Relaxed structures: RbScS2

In RbScS2, every Sc atom was replaced by Y or Lu. Each began in the structure of RbScS2, and the atoms and the lattice relaxed within its symmetry.

RbScS2 (P63/mmc), relaxed in LDA (VASP):
{"group": "P6_3/mmc", "cell": {"a": 3.762, "c": 14.8}, "sites": [["Rb", "2c", "1/3", "2/3", 0.25], ["S", "4f", "1/3", "2/3", 0.5933], ["Sc", "2a", 0, 0, 0]]}

RbScS2 (P63/mmc), relaxed in SOGGA (VASP):
{"group": "P6_3/mmc", "cell": {"a": 3.791, "c": 14.949}, "sites": [["Rb", "2c", "1/3", "2/3", 0.25], ["S", "4f", "1/3", "2/3", 0.5927], ["Sc", "2a", 0, 0, 0]]}

RbScS2 (P63/mmc), relaxed in SCAN (VASP):
{"group": "P6_3/mmc", "cell": {"a": 3.846, "c": 15.117}, "sites": [["Rb", "2c", "1/3", "2/3", 0.25], ["S", "4f", "1/3", "2/3", 0.5919], ["Sc", "2a", 0, 0, 0]]}

RbScS2 (P63/mmc), relaxed in rev-vdW-DF2 (CP2K):
{"group": "P6_3/mmc", "cell": {"a": 3.826, "c": 15.091}, "sites": [["Rb", "2c", "1/3", "2/3", 0.25], ["S", "4f", "1/3", "2/3", 0.592], ["Sc", "2a", 0, 0, 0]]}

RbYS2 (P63/mmc), relaxed in SOGGA (VASP):
{"group": "P6_3/mmc", "cell": {"a": 3.999, "c": 15.095}, "sites": [["Rb", "2c", "1/3", "2/3", 0.25], ["S", "4f", "1/3", "2/3", 0.5971], ["Y", "2a", 0, 0, 0]]}

RbYS2 (P63/mmc), relaxed in SCAN (VASP):
{"group": "P6_3/mmc", "cell": {"a": 4.054, "c": 15.289}, "sites": [["Rb", "2c", "1/3", "2/3", 0.25], ["S", "4f", "1/3", "2/3", 0.5963], ["Y", "2a", 0, 0, 0]]}

RbYS2 (P63/mmc), relaxed in rev-vdW-DF2 (CP2K):
{"group": "P6_3/mmc", "cell": {"a": 4.037, "c": 15.226}, "sites": [["Rb", "2c", "1/3", "2/3", 0.25], ["S", "4f", "1/3", "2/3", 0.5967], ["Y", "2a", 0, 0, 0]]}

RbLuS2 (P63/mmc), relaxed in r2SCAN (our DFT code):
{"group": "P6_3/mmc", "cell": {"a": 3.971, "c": 15.286}, "sites": [["Lu", "2a", 0, 0, 0], ["Rb", "2c", "1/3", "2/3", 0.25], ["S", "4f", "1/3", "2/3", 0.5947]]}

RbLuS2 (P63/mmc), relaxed in LDA (VASP):
{"group": "P6_3/mmc", "cell": {"a": 3.888, "c": 14.902}, "sites": [["Lu", "2a", 0, 0, 0], ["Rb", "2c", "1/3", "2/3", 0.25], ["S", "4f", "1/3", "2/3", 0.5963]]}

RbLuS2 (P63/mmc), relaxed in SOGGA (VASP):
{"group": "P6_3/mmc", "cell": {"a": 3.916, "c": 15.069}, "sites": [["Lu", "2a", 0, 0, 0], ["Rb", "2c", "1/3", "2/3", 0.25], ["S", "4f", "1/3", "2/3", 0.5957]]}

RbLuS2 (P63/mmc), relaxed in SCAN (VASP):
{"group": "P6_3/mmc", "cell": {"a": 3.954, "c": 15.212}, "sites": [["Lu", "2a", 0, 0, 0], ["Rb", "2c", "1/3", "2/3", 0.25], ["S", "4f", "1/3", "2/3", 0.5948]]}

RbLuS2 (P63/mmc), relaxed in rev-vdW-DF2 (CP2K):
{"group": "P6_3/mmc", "cell": {"a": 3.948, "c": 15.24}, "sites": [["Lu", "2a", 0, 0, 0], ["Rb", "2c", "1/3", "2/3", 0.25], ["S", "4f", "1/3", "2/3", 0.595]]}

RbLuS2 (P63/mmc), held on the lattice of RbScS2, relaxed in r2SCAN (our DFT code):
{"group": "P6_3/mmc", "cell": {"a": 3.847, "c": 15.168}, "sites": [["Lu", "2a", 0, 0, 0], ["Rb", "2c", "1/3", "2/3", 0.25], ["S", "4f", "1/3", "2/3", 0.597]]}

RbLuS2 (P63/mmc), held on the lattice of RbScS2, relaxed in PBEsol (our DFT code):
{"group": "P6_3/mmc", "cell": {"a": 3.804, "c": 14.967}, "sites": [["Lu", "2a", 0, 0, 0], ["Rb", "2c", "1/3", "2/3", 0.25], ["S", "4f", "1/3", "2/3", 0.598]]}

RbLuS2 (P63/mmc), held on the lattice of RbScS2, relaxed in SOGGA (VASP):
{"group": "P6_3/mmc", "cell": {"a": 3.791, "c": 14.949}, "sites": [["Lu", "2a", 0, 0, 0], ["Rb", "2c", "1/3", "2/3", 0.25], ["S", "4f", "1/3", "2/3", 0.5983]]}

RbLuS2 (P63/mmc), held on the lattice of RbScS2, relaxed in SCAN (VASP):
{"group": "P6_3/mmc", "cell": {"a": 3.846, "c": 15.118}, "sites": [["Lu", "2a", 0, 0, 0], ["Rb", "2c", "1/3", "2/3", 0.25], ["S", "4f", "1/3", "2/3", 0.5967]]}

RbLuS2 (P63/mmc), held on the lattice of RbScS2, relaxed in HSE06 (VASP):
{"group": "P6_3/mmc", "cell": {"a": 3.85, "c": 15.157}, "sites": [["Lu", "2a", 0, 0, 0], ["Rb", "2c", "1/3", "2/3", 0.25], ["S", "4f", "1/3", "2/3", 0.5977]]}

RbLuS2 (P63/mmc), held on the lattice of RbScS2, relaxed in rev-vdW-DF2 (CP2K):
{"group": "P6_3/mmc", "cell": {"a": 3.826, "c": 15.091}, "sites": [["Lu", "2a", 0, 0, 0], ["Rb", "2c", "1/3", "2/3", 0.25], ["S", "4f", "1/3", "2/3", 0.5974]]}
